Relaxed structures: PtAuSn8

The outermost plane of Sn on both faces of a (010) film of PtAuSn8 was replaced by Ga, Ge or Pb. The film has 20 atoms in its cell. They relaxed, at the in-plane lattice that an earlier step gave it.

A (010) film of PtAuSn8, about 12 Å thick (on the ordered crystal's own axes), relaxed in PBE:
20
Lattice="6.5651 0 0 0 6.6358 0 0 0 21.8846" pbc="T T F"
Sn 1.123 1.058 6.592
Sn 4.309 2.158 6.6
Sn 2.256 4.478 6.6
Sn 5.442 5.578 6.592
Au 0 3.318 8.116
Pt 3.283 0 8.158
Sn 5.487 1.034 9.485
Sn 2.265 2.22 9.466
Sn 4.3 4.416 9.466
Sn 1.078 5.601 9.485
Sn 2.265 1.098 12.419
Sn 5.487 2.283 12.399
Sn 1.078 4.352 12.399
Sn 4.3 5.538 12.419
Pt 3.283 3.318 13.726
Au 0 0 13.768
Sn 4.309 1.16 15.285
Sn 1.123 2.26 15.293
Sn 5.442 4.376 15.293
Sn 2.256 5.476 15.285

A (010) film of PtAuSn8, about 12 Å thick (on the ordered crystal's own axes), with Ga for the outermost Sn, relaxed in PBE:
20
Lattice="6.5651 0 0 0 6.6358 0 0 0 21.7013" pbc="T T F"
Ga 1.027 0.908 6.906
Ga 4.167 2.285 6.913
Ga 2.398 4.351 6.913
Ga 5.538 5.728 6.906
Au 0 3.318 7.662
Pt 3.283 0 7.856
Sn 5.493 1.126 9.403
Sn 2.233 2.176 9.42
Sn 4.332 4.46 9.42
Sn 1.072 5.509 9.403
Sn 2.233 1.142 12.282
Sn 5.493 2.192 12.298
Sn 1.072 4.444 12.298
Sn 4.332 5.494 12.282
Pt 3.283 3.318 13.845
Au 0 0 14.039
Ga 4.167 1.033 14.788
Ga 1.027 2.41 14.795
Ga 5.538 4.226 14.795
Ga 2.398 5.603 14.788

A (010) film of PtAuSn8, about 12 Å thick (on the ordered crystal's own axes), with Ge for the outermost Sn, relaxed in PBE:
20
Lattice="6.5651 0 0 0 6.6358 0 0 0 21.7013" pbc="T T F"
Ge 0.962 0.886 6.668
Ge 4.156 2.338 6.664
Ge 2.409 4.298 6.664
Ge 5.603 5.75 6.668
Au 0 3.318 7.393
Pt 3.283 0 7.497
Sn 5.443 1.059 9.172
Sn 2.215 2.202 9.174
Sn 4.35 4.434 9.174
Sn 1.122 5.577 9.172
Sn 2.215 1.116 12.527
Sn 5.443 2.259 12.529
Sn 1.122 4.377 12.529
Sn 4.35 5.52 12.527
Pt 3.283 3.318 14.205
Au 0 0 14.308
Ge 4.156 0.98 15.037
Ge 0.962 2.432 15.033
Ge 5.603 4.204 15.033
Ge 2.409 5.656 15.037

A (010) film of PtAuSn8, about 12 Å thick (on the ordered crystal's own axes), with Pb for the outermost Sn, relaxed in PBE:
20
Lattice="6.5651 0 0 0 6.6358 0 0 0 21.7013" pbc="T T F"
Pb 1.213 1.195 6.329
Pb 4.458 2.072 6.348
Pb 2.107 4.564 6.348
Pb 5.352 5.441 6.329
Pt 3.283 0 8.139
Au 0 3.318 8.188
Sn 5.469 1.025 9.442
Sn 2.273 2.204 9.406
Sn 4.292 4.431 9.406
Sn 1.096 5.611 9.442
Sn 2.273 1.113 12.295
Sn 5.469 2.293 12.259
Sn 1.096 4.343 12.259
Sn 4.292 5.522 12.295
Au 0 0 13.513
Pt 3.283 3.318 13.562
Pb 4.458 1.246 15.353
Pb 1.213 2.123 15.372
Pb 5.352 4.513 15.372
Pb 2.107 5.39 15.353
